Crystal record: NaMn2Ga3O8 (Pmna)

The starting structure is that of LiGa5O8 (Pmna), with the Ga on one of its sites replaced by Mn, and Li replaced by Na.

VASP relaxed the atoms and the lattice in PBE+U, with PBE PAW potentials (O, Na_pv, Mn_pv, Ga_d), a 520 eV cutoff, Gaussian smearing of 0.05 eV, U = 3.9 eV on Mn d and 4×4×3 k-points along the computed cell's own vectors. r2SCAN was run once at that geometry, with no U, from the same starting spins. The spins are collinear and spin–orbit coupling is left out, so no moment has an orbital part. An atom's moment is the part within a sphere round it, so the atoms' moments needn't add up to the cell's. In a test, such moments on V to Ni lay typically 0.2 to 0.4 μB from measured ordered moments. In a test, a search of spin orders like the one below ended with antiparallel spins for three in four known antiferromagnets, and with parallel ones for seven in eight ferromagnets.

Computing times, on virtual CPUs of a shared server
Method | k-points | Work | Runs | Total CPU time
PBE+U (VASP) | 4×4×3 | 1 cell of 28 atoms, relaxed | 7 | 4.3 h
r2SCAN (VASP) | 4×4×3 | 1 cell of 28 atoms, fixed geometry | 1 | 70 min
A total includes any relaxation, mostly from another method's geometry, and further runs for band edges, spin states, other properties or references, whose cells and meshes can differ.

A machine-learned potential finds that the relaxed structure, once disturbed, distorts and gains about 31 meV per atom or more. The PBE+U formation energy is against the pure elements, each relaxed by the same method but with no U on Mn. It includes the fitted corrections of Wang et al. (2021) that the Materials Project uses: −0.687 eV for each O and −1.668 eV for each Mn. In a test on known compounds, such values lay typically 0.05 eV per atom from measured enthalpies, and over 0.18 in one case of ten. It doesn't show whether the crystal is stable against other compounds.

The crystal is orthorhombic (Pmna). Its 28-atom cell in fractional coordinates:
a, b, c = 5.873, 6.115, 8.752 Å; α, β, γ = 90°, 90°, 90°
O 0 0.9856 0.7287
O 0.7512 0.2248 0.0193
O 0.5 0.4716 0.2593
O 0.2512 0.7752 0.5193
O 0.5 0.5284 0.7407
O 0.7488 0.2248 0.4807
O 0 0.0144 0.2713
O 0.2488 0.7752 0.9807
O 0.2512 0.2248 0.4807
O 0.5 0.9856 0.7713
O 0.7512 0.7752 0.9807
O 0 0.4716 0.2407
O 0.2488 0.2248 0.0193
O 0 0.5284 0.7593
O 0.7488 0.7752 0.5193
O 0.5 0.0144 0.2287
Na 0.5 0.5 0
Na 0 0.5 0.5
Mn 0 0.7493 0.1163
Mn 0 0.2507 0.8837
Mn 0.5 0.7493 0.3837
Mn 0.5 0.2507 0.6163
Ga 0 0 0.5
Ga 0.75 0.2523 0.25
Ga 0.25 0.7477 0.75
Ga 0.75 0.7477 0.75
Ga 0.25 0.2523 0.25
Ga 0.5 0 0

Spin moments in μB, in the same order of atoms:
PBE+U: 0.00 0.08 −0.01 0.08 0.01 −0.08 0.00 −0.08 −0.08 0.00 −0.08 0.01 0.08 −0.01 0.08 0.00 0.00 0.00 3.98 −3.98 −3.98 3.98 0.00 0.00 0.00 0.00 0.00 0.00
r2SCAN: −0.02 0.03 −0.05 0.03 0.05 −0.03 0.02 −0.03 −0.03 0.02 −0.03 0.05 0.03 −0.05 0.03 −0.02 0.00 0.00 3.77 −3.77 −3.77 3.77 0.00 0.00 0.00 0.00 0.00 0.00

Property | Method and value
Net spin moment of the 28-atom cell | PBE+U gives 0.00 μB, r2SCAN gives 0.00 μB
Formation energy | PBE+U gives −1.991 eV/atom
Volume | PBE+U gives 11.23 Å³ per atom

In PBE+U the state given has antiparallel spins that cancel, and a gap at the computed k-points. Its spins started with sizes of 5 μB on Mn. The crystal was first relaxed from a start with parallel spins, and two other patterns of signs were then tried at that geometry. The lower lay 2 meV per atom of Mn below the first state, so it was relaxed in its turn and is the one given. The first had parallel spins, with a net moment of 16.00 μB for this cell. So small a difference leaves the true order open. The relaxation kept the symmetry of the atoms and their starting spins. Any distortions of under 0.02 Å were then averaged out.